Relaxed structures: In6WO12

A uniaxial stress strained In6WO12 along [0001]. Positive strain is tensile. The atoms and the rest of the lattice relaxed, so that the only stress is the imposed one.

In6WO12 (R-3), relaxed in TPSS (VASP):
{"group": "R-3", "cell": {"a": 9.602, "c": 9.026}, "sites": [["In", "18f", 0.0337, 0.2501, 0.6439], ["O", "18f", 0.0176, 0.1774, 0.8811], ["O", "18f", 0.02, 0.2189, 0.3951], ["W", "3a", 0, 0, 0]]}

In6WO12 (R-3), +1.2% uniaxial strain along [0001], relaxed in r2SCAN (VASP):
{"group": "R-3", "cell": {"a": 9.499, "c": 9.08}, "sites": [["In", "18f", 0.0333, 0.2493, 0.6448], ["O", "18f", 0.0175, 0.1775, 0.8818], ["O", "18f", 0.0196, 0.2186, 0.3951], ["W", "3a", 0, 0, 0]]}

In6WO12 (R-3), +1.2% uniaxial strain along [0001], relaxed in PBEsol (VASP):
{"group": "R-3", "cell": {"a": 9.492, "c": 9.067}, "sites": [["In", "18f", 0.0336, 0.2498, 0.6446], ["O", "18f", 0.0171, 0.1774, 0.8815], ["O", "18f", 0.0199, 0.2187, 0.3955], ["W", "3a", 0, 0, 0]]}

In6WO12 (R-3), +1.2% uniaxial strain along [0001], relaxed in TPSS (VASP):
{"group": "R-3", "cell": {"a": 9.564, "c": 9.135}, "sites": [["In", "18f", 0.0339, 0.2503, 0.6443], ["O", "18f", 0.0184, 0.178, 0.8815], ["O", "18f", 0.0204, 0.219, 0.396], ["W", "3a", 0, 0, 0]]}

In6WO12 (R-3), +2.4% uniaxial strain along [0001], relaxed in r2SCAN (VASP):
{"group": "R-3", "cell": {"a": 9.464, "c": 9.188}, "sites": [["In", "18f", 0.0335, 0.2495, 0.6453], ["O", "18f", 0.018, 0.1781, 0.8824], ["O", "18f", 0.02, 0.2185, 0.3956], ["W", "3a", 0, 0, 0]]}

In6WO12 (R-3), +2.4% uniaxial strain along [0001], relaxed in PBEsol (VASP):
{"group": "R-3", "cell": {"a": 9.455, "c": 9.174}, "sites": [["In", "18f", 0.0338, 0.25, 0.6451], ["O", "18f", 0.0178, 0.1781, 0.8821], ["O", "18f", 0.0203, 0.2187, 0.3961], ["W", "3a", 0, 0, 0]]}

In6WO12 (R-3), +2.4% uniaxial strain along [0001], relaxed in TPSS (VASP):
{"group": "R-3", "cell": {"a": 9.528, "c": 9.243}, "sites": [["In", "18f", 0.0342, 0.2505, 0.6448], ["O", "18f", 0.019, 0.1786, 0.8821], ["O", "18f", 0.0208, 0.219, 0.3967], ["W", "3a", 0, 0, 0]]}

In6WO12 (R-3), +3.6% uniaxial strain along [0001], relaxed in r2SCAN (VASP):
{"group": "R-3", "cell": {"a": 9.43, "c": 9.296}, "sites": [["In", "18f", 0.0338, 0.2497, 0.6458], ["O", "18f", 0.0186, 0.1787, 0.8831], ["O", "18f", 0.0203, 0.2184, 0.396], ["W", "3a", 0, 0, 0]]}

In6WO12 (R-3), +3.6% uniaxial strain along [0001], relaxed in PBEsol (VASP):
{"group": "R-3", "cell": {"a": 9.421, "c": 9.282}, "sites": [["In", "18f", 0.0341, 0.2502, 0.6457], ["O", "18f", 0.0184, 0.1787, 0.8827], ["O", "18f", 0.0207, 0.2187, 0.3966], ["W", "3a", 0, 0, 0]]}

In6WO12 (R-3), +3.6% uniaxial strain along [0001], relaxed in TPSS (VASP):
{"group": "R-3", "cell": {"a": 9.494, "c": 9.352}, "sites": [["In", "18f", 0.0345, 0.2508, 0.6452], ["O", "18f", 0.0197, 0.1793, 0.8828], ["O", "18f", 0.0212, 0.219, 0.3972], ["W", "3a", 0, 0, 0]]}

In6WO12 (R-3), +3.6% uniaxial strain along [0001], other dimensions held, relaxed in r2SCAN (VASP):
{"group": "R-3", "cell": {"a": 9.537, "c": 9.296}, "sites": [["In", "18f", 0.0328, 0.2488, 0.6453], ["O", "18f", 0.0144, 0.1758, 0.883], ["O", "18f", 0.0193, 0.2184, 0.3954], ["W", "3a", 0, 0, 0]]}

In6WO12 (R-3), +3.6% uniaxial strain along [0001], other dimensions held, relaxed in PBEsol (VASP):
{"group": "R-3", "cell": {"a": 9.529, "c": 9.282}, "sites": [["In", "18f", 0.033, 0.2492, 0.6451], ["O", "18f", 0.014, 0.1756, 0.8827], ["O", "18f", 0.0196, 0.2186, 0.396], ["W", "3a", 0, 0, 0]]}

In6WO12 (R-3), +3.6% uniaxial strain along [0001], other dimensions held, relaxed in TPSS (VASP):
{"group": "R-3", "cell": {"a": 9.602, "c": 9.352}, "sites": [["In", "18f", 0.0333, 0.2497, 0.6447], ["O", "18f", 0.0152, 0.1762, 0.8827], ["O", "18f", 0.0201, 0.2189, 0.3966], ["W", "3a", 0, 0, 0]]}
